Relaxed structures: Hf2TaS5Te

Sheets with different numbers of (001) layers were taken from layered Hf2TaS5Te, stacked as in the bulk. Indices refer to the conventional cell of the ordered crystal (Cm). Each sheet stands free in vacuum, and its atoms and in-plane lattice relaxed.

Hf2TaS5Te (Cm), relaxed in r2SCAN+D3(BJ):
{"group": "Cm", "cell": {"a": 18.634, "b": 3.579, "c": 6.185, "beta": 91.05}, "sites": [["Hf", "2a", 0.1656, 0.5, 0.0145], ["Hf", "2a", 0.3305, 0, 0.0094], ["S", "2a", 0.0528, 0.5, 0.239], ["S", "2a", 0.1105, 0, 0.7736], ["S", "2a", 0.2235, 0, 0.2524], ["S", "2a", 0.2743, 0.5, 0.7736], ["S", "2a", 0.3947, 0.5, 0.2317], ["Ta", "2a", 0.0031, 0, 0.0043], ["Te", "2a", 0.445, 0, 0.7014]]}

Hf2TaS5Te (Cm), relaxed in rVV10:
{"group": "Cm", "cell": {"a": 18.849, "b": 3.622, "c": 6.181, "beta": 91.08}, "sites": [["Hf", "2a", 0.1656, 0.5, 0.0143], ["Hf", "2a", 0.3302, 0, 0.0098], ["S", "2a", 0.0532, 0.5, 0.2434], ["S", "2a", 0.1105, 0, 0.7701], ["S", "2a", 0.2235, 0, 0.2559], ["S", "2a", 0.2743, 0.5, 0.7701], ["S", "2a", 0.3946, 0.5, 0.2342], ["Ta", "2a", 0.0033, 0, 0.0053], ["Te", "2a", 0.4449, 0, 0.6969]]}

A sheet of Hf2TaS5Te (Cm), 1 layer, relaxed in r2SCAN+D3(BJ):
9
Lattice="9.5101 0.0021 0 -0.6765 3.5207 0 0 0 16.4547" pbc="T T F"
S 4.758 2.74 6.516
S 1.946 0.374 6.648
S 8.244 1.584 6.618
Hf 6.135 1.179 7.978
Hf 2.762 2.356 8.013
Ta 8.788 3.514 8.069
S 4.116 0.791 9.465
S 6.778 3.128 9.465
Te 0.64 1.948 9.963

A sheet of Hf2TaS5Te (Cm), 1 layer, relaxed in rVV10:
9
Lattice="9.6055 0.0019 0 -0.6834 3.5564 0 0 0 16.4547" pbc="T T F"
S 4.808 2.768 6.5
S 1.967 0.378 6.627
S 8.322 1.599 6.596
Hf 6.197 1.191 7.983
Hf 2.791 2.38 8.007
Ta 8.877 3.55 8.062
S 4.153 0.798 9.482
S 6.846 3.159 9.485
Te 0.65 1.969 9.993

A sheet of Hf2TaS5Te (Cm), 2 layers, relaxed in r2SCAN+D3(BJ):
18
Lattice="9.4991 0.0013 0 -0.676 3.5181 0 0 0 22.6349" pbc="T T F"
S 4.764 2.739 6.524
S 1.94 0.373 6.621
S 8.212 1.578 6.607
Hf 6.122 1.176 8.003
Hf 2.756 2.354 7.991
Ta 8.771 3.509 8.047
S 4.092 0.786 9.463
S 6.778 3.126 9.482
Te 0.64 1.947 9.919
S 4.632 2.714 12.694
S 8.131 1.562 12.798
S 1.844 0.354 12.854
Hf 6.02 1.157 14.148
Hf 2.656 2.334 14.224
Ta 8.662 3.488 14.257
S 6.652 3.102 15.645
S 4.016 0.772 15.662
Te 0.523 1.925 16.155

A sheet of Hf2TaS5Te (Cm), 2 layers, relaxed in rVV10:
18
Lattice="9.6007 0.0011 0 -0.6834 3.5563 0 0 0 22.6349" pbc="T T F"
S 4.813 2.769 6.513
S 1.956 0.376 6.602
S 8.286 1.592 6.587
Hf 6.182 1.188 8.016
Hf 2.783 2.379 7.985
Ta 8.859 3.546 8.04
S 4.125 0.793 9.486
S 6.846 3.159 9.51
Te 0.644 1.968 9.946
S 4.687 2.744 12.668
S 1.871 0.36 12.834
S 8.22 1.58 12.771
Hf 6.09 1.17 14.143
Hf 2.693 2.361 14.219
Ta 8.759 3.527 14.252
S 4.063 0.781 15.676
S 6.727 3.136 15.659
Te 0.537 1.947 16.186
